Relaxed structures: Au

Films of Au with (0001) faces were cut to different thicknesses. Each has the bulk's composition, and bare surfaces. The in-plane lattice was held at the bulk's, and all atoms relaxed.

The (0001) surface of Au (P63/mmc), 4.8 Å film, relaxed in PBEsol (VASP):
2
Lattice="2.8661 0 0 -1.433 2.4821 0 0 0 15.3935" pbc="T T F"
Au 0 0 6.448
Au 0 1.655 8.946

The (0001) surface of Au (P63/mmc), 12.0 Å film, relaxed in PBEsol (VASP):
5
Lattice="2.8661 0 0 -1.433 2.4821 0 0 0 22.5742" pbc="T T F"
Au 0 0 6.505
Au 0 1.655 8.913
Au 0 0 11.287
Au 1.433 0.827 13.661
Au 0 0 16.069

The (0001) surface of Au (P63/mmc), 16.8 Å film, relaxed in PBEsol (VASP):
7
Lattice="2.8661 0 0 -1.433 2.4821 0 0 0 27.3613" pbc="T T F"
Au 0 0 6.513
Au 0 1.655 8.918
Au 0 0 11.295
Au 1.433 0.827 13.681
Au 0 0 16.066
Au 0 1.655 18.443
Au 0 0 20.848
